Relaxed structures: Cu2V2O7

In Cu2V2O7, a fraction x of the Cu atoms was replaced by Ni. Every composition used one cell of 22 atoms with 4 of these sites, and the atoms and the lattice relaxed.

Cu2V2O7 (C2/c), spin-polarized, not the ground state, relaxed in r2SCAN:
{"group": "C2/c", "cell": {"a": 7.729, "b": 7.947, "c": 10.109, "beta": 109.78}, "sites": [["Cu", "8f", 0.1892, 0.0727, 0.9858], ["O", "4e", 0, 0.3703, 0.25], ["O", "8f", 0.1236, 0.0887, 0.6034], ["O", "8f", 0.2255, 0.0966, 0.3648], ["O", "8f", 0.2381, 0.2514, 0.872], ["V", "8f", 0.2215, 0.28, 0.2864]]}

Cu2V2O7 (C2/c), spin-polarized, not the ground state, relaxed in PBEsol:
{"group": "C2/c", "cell": {"a": 7.78, "b": 7.884, "c": 10.09, "beta": 109.38}, "sites": [["Cu", "8f", 0.1885, 0.0722, 0.9855], ["O", "4e", 0, 0.3754, 0.25], ["O", "8f", 0.1254, 0.0891, 0.6034], ["O", "8f", 0.2164, 0.096, 0.362], ["O", "8f", 0.2408, 0.2514, 0.8733], ["V", "8f", 0.2181, 0.2816, 0.2855]]}

Cu2V2O7 (C2/c), spin-polarized, not the ground state, relaxed in r2SCAN+rVV10:
{"group": "C2/c", "cell": {"a": 7.637, "b": 7.927, "c": 10.093, "beta": 109.79}, "sites": [["Cu", "8f", 0.1896, 0.0726, 0.9862], ["O", "4e", 0, 0.3713, 0.25], ["O", "8f", 0.1207, 0.0879, 0.6034], ["O", "8f", 0.2283, 0.0962, 0.3658], ["O", "8f", 0.2351, 0.2523, 0.8714], ["V", "8f", 0.2234, 0.2797, 0.2867]]}

Cu2V2O7 (C2/c), spin-polarized, not the ground state, relaxed in HSE06:
{"group": "C2/c", "cell": {"a": 7.848, "b": 8.028, "c": 10.094, "beta": 110.18}, "sites": [["Cu", "8f", 0.1932, 0.0726, 0.9865], ["O", "4e", 0, 0.3606, 0.25], ["O", "8f", 0.1311, 0.0903, 0.6047], ["O", "8f", 0.2304, 0.0984, 0.3653], ["O", "8f", 0.2422, 0.2494, 0.8719], ["V", "8f", 0.2203, 0.2782, 0.2866]]}

Cu2V2O7 (C2/c), spin-polarized, not the ground state, relaxed in HSEsol:
{"group": "C2/c", "cell": {"a": 7.724, "b": 7.911, "c": 10.022, "beta": 110.05}, "sites": [["Cu", "8f", 0.1889, 0.073, 0.9853], ["O", "4e", 0, 0.3683, 0.25], ["O", "8f", 0.1263, 0.0905, 0.6036], ["O", "8f", 0.225, 0.098, 0.3637], ["O", "8f", 0.2416, 0.2502, 0.8722], ["V", "8f", 0.2202, 0.2799, 0.2861]]}

Cu3NiV4O14 (P1), spin-polarized, relaxed in HSE06:
22
Lattice="3.8579 -4.0016 0.0003 3.9041 4.047 0.0019 -3.5293 -0.0183 9.469" pbc="T T T"
Cu 6.222 -0.556 0.128
O 0.579 -0.77 0.998
O 5.38 -1.962 1.196
O 5.53 0.821 1.274
V 1.389 -1.792 2.025
O 2.972 -1.083 2.377
V 4.568 -1.756 2.712
O 0.518 0.794 3.451
O 4.443 2.029 3.531
O 5.362 -0.699 3.743
Cu -0.224 -0.578 4.593
Cu 4.444 0.605 4.854
O -1.087 0.737 5.728
O -0.235 -2.014 5.957
O 3.775 -0.765 6.019
V -0.321 1.798 6.765
O 1.276 1.121 7.177
V 2.869 1.795 7.471
O 2.636 -1.959 8.214
O -1.24 -0.814 8.197
O 3.725 0.745 8.518
Ni -2.165 0.599 9.259

Cu3NiV4O14 (P1), spin-polarized, relaxed in HSEsol:
22
Lattice="3.8131 -3.948 0.0012 3.852 3.9862 0.0007 -3.4857 -0.0175 9.4083" pbc="T T T"
Cu 6.162 -0.554 0.132
O 0.553 -0.756 0.989
O 1.504 2.006 1.183
O 5.494 0.804 1.276
V 1.378 -1.754 2.018
O 2.939 -1.013 2.359
V 4.511 -1.722 2.69
O 0.472 0.782 3.42
O 4.389 1.994 3.514
O 5.324 -0.691 3.725
Cu -0.246 -0.574 4.557
Cu 4.417 0.596 4.835
O -1.111 0.722 5.683
O -0.229 -1.982 5.914
O 3.76 -0.759 5.988
V -0.321 1.757 6.723
O 1.253 1.045 7.122
V 2.825 1.751 7.415
O -1.263 -0.804 8.134
O 2.606 -1.935 8.169
O 3.692 0.726 8.463
Ni -2.136 0.588 9.203

CuNiV2O7 (Cc), spin-polarized, relaxed in PBEsol:
{"group": "Cc", "cell": {"a": 7.632, "b": 7.914, "c": 10.085, "beta": 110.05}, "sites": [["Cu", "4a", 0.3092, 0.4277, 0.0126], ["Ni", "4a", 0.1645, 0.0738, 0.9763], ["O", "4a", 0.0061, 0.3775, 0.26], ["O", "4a", 0.1231, 0.0941, 0.6036], ["O", "4a", 0.225, 0.0966, 0.3647], ["O", "4a", 0.2322, 0.2563, 0.87], ["O", "4a", 0.247, 0.2482, 0.1238], ["O", "4a", 0.2916, 0.4043, 0.6378], ["O", "4a", 0.3955, 0.4123, 0.3979], ["V", "4a", 0.2238, 0.2818, 0.2877], ["V", "4a", 0.282, 0.2214, 0.7157]]}

CuNiV2O7 (Cc), spin-polarized, relaxed in r2SCAN+rVV10:
{"group": "Cc", "cell": {"a": 7.551, "b": 7.977, "c": 10.109, "beta": 110.42}, "sites": [["Cu", "4a", 0.3068, 0.4269, 0.012], ["Ni", "4a", 0.1706, 0.0725, 0.9791], ["O", "4a", 0.0046, 0.3734, 0.2569], ["O", "4a", 0.1191, 0.0954, 0.6046], ["O", "4a", 0.2305, 0.2569, 0.8689], ["O", "4a", 0.2339, 0.0985, 0.3665], ["O", "4a", 0.2553, 0.2485, 0.1265], ["O", "4a", 0.2805, 0.4052, 0.6346], ["O", "4a", 0.3936, 0.4136, 0.3984], ["V", "4a", 0.2272, 0.2809, 0.2879], ["V", "4a", 0.2779, 0.2243, 0.7146]]}

CuNiV2O7 (Cc), spin-polarized, relaxed in HSE06:
{"group": "Cc", "cell": {"a": 7.696, "b": 8.076, "c": 10.116, "beta": 110.73}, "sites": [["Cu", "4a", 0.3064, 0.4274, 0.0124], ["Ni", "4a", 0.1671, 0.0744, 0.9772], ["O", "4a", 0.0054, 0.364, 0.2578], ["O", "4a", 0.1268, 0.0973, 0.6057], ["O", "4a", 0.2351, 0.2558, 0.8686], ["O", "4a", 0.2354, 0.1006, 0.3649], ["O", "4a", 0.2516, 0.2521, 0.1273], ["O", "4a", 0.2778, 0.4023, 0.6346], ["O", "4a", 0.3886, 0.4103, 0.3987], ["V", "4a", 0.2261, 0.2796, 0.2883], ["V", "4a", 0.2799, 0.2253, 0.7146]]}

CuNiV2O7 (Cc), spin-polarized, relaxed in HSEsol:
{"group": "Cc", "cell": {"a": 7.611, "b": 7.962, "c": 10.043, "beta": 110.61}, "sites": [["Cu", "4a", 0.3091, 0.4272, 0.0132], ["Ni", "4a", 0.1675, 0.0742, 0.9776], ["O", "4a", 0.0048, 0.3706, 0.257], ["O", "4a", 0.1236, 0.097, 0.605], ["O", "4a", 0.2298, 0.1004, 0.3636], ["O", "4a", 0.2359, 0.2559, 0.8694], ["O", "4a", 0.2515, 0.2517, 0.1266], ["O", "4a", 0.2822, 0.4027, 0.636], ["O", "4a", 0.3903, 0.4104, 0.3991], ["V", "4a", 0.225, 0.2812, 0.2875], ["V", "4a", 0.2804, 0.2237, 0.7151]]}

CuNi3V4O14 (P1), spin-polarized, relaxed in PBEsol (doubtful):
22
Lattice="3.7769 -3.969 -0.0121 3.7869 3.9798 -0.0154 -3.4747 -0.0084 9.4357" pbc="T T T"
Ni 6.19 -0.577 0.156
O 0.411 -0.735 0.947
O 5.406 0.775 1.234
O 1.499 1.963 1.198
V 1.321 -1.753 1.991
O 2.888 -0.987 2.343
V 4.459 -1.739 2.689
O 0.408 0.763 3.424
O 4.258 1.94 3.467
O 5.379 -0.703 3.732
Ni -0.388 -0.584 4.504
Cu 4.354 0.561 4.819
O -1.171 0.72 5.702
O -0.264 -1.968 5.871
O 3.702 -0.761 5.981
V -0.347 1.754 6.748
O 1.216 0.99 7.154
V 2.778 1.759 7.417
O 2.558 -1.938 8.223
O -1.273 -0.77 8.195
O 3.691 0.728 8.452
Ni -2.096 0.588 9.242

Ni2V2O7 (C2/c), spin-polarized, not the ground state, relaxed in PBEsol:
{"group": "C2/c", "cell": {"a": 7.505, "b": 7.97, "c": 10.067, "beta": 110.83}, "sites": [["Ni", "8f", 0.1739, 0.0739, 0.9806], ["O", "4e", 0, 0.3771, 0.25], ["O", "8f", 0.1016, 0.0907, 0.6028], ["O", "8f", 0.2249, 0.0981, 0.3686], ["O", "8f", 0.2421, 0.2555, 0.8724], ["V", "8f", 0.2254, 0.2794, 0.2876]]}

Ni2V2O7 (C2/c), spin-polarized, not the ground state, relaxed in r2SCAN+rVV10:
{"group": "C2/c", "cell": {"a": 7.458, "b": 8.066, "c": 10.112, "beta": 111.44}, "sites": [["Ni", "8f", 0.1781, 0.073, 0.9819], ["O", "4e", 0, 0.3711, 0.25], ["O", "8f", 0.1029, 0.0914, 0.6035], ["O", "8f", 0.235, 0.0982, 0.3704], ["O", "8f", 0.2378, 0.256, 0.8702], ["V", "8f", 0.2286, 0.2766, 0.2879]]}

Ni2V2O7 (C2/c), spin-polarized, not the ground state, relaxed in HSE06:
{"group": "C2/c", "cell": {"a": 7.591, "b": 8.157, "c": 10.139, "beta": 111.64}, "sites": [["Ni", "8f", 0.1733, 0.0743, 0.9795], ["O", "4e", 0, 0.3628, 0.25], ["O", "8f", 0.1084, 0.0958, 0.6026], ["O", "8f", 0.2336, 0.0999, 0.3673], ["O", "8f", 0.2409, 0.2542, 0.869], ["V", "8f", 0.2268, 0.2753, 0.2878]]}

Ni2V2O7 (C2/c), spin-polarized, not the ground state, relaxed in HSEsol:
{"group": "C2/c", "cell": {"a": 7.516, "b": 8.04, "c": 10.061, "beta": 111.53}, "sites": [["Ni", "8f", 0.1736, 0.0741, 0.9798], ["O", "4e", 0, 0.3693, 0.25], ["O", "8f", 0.1067, 0.0953, 0.6024], ["O", "8f", 0.2287, 0.0998, 0.3661], ["O", "8f", 0.2418, 0.2542, 0.8701], ["V", "8f", 0.2257, 0.277, 0.287]]}
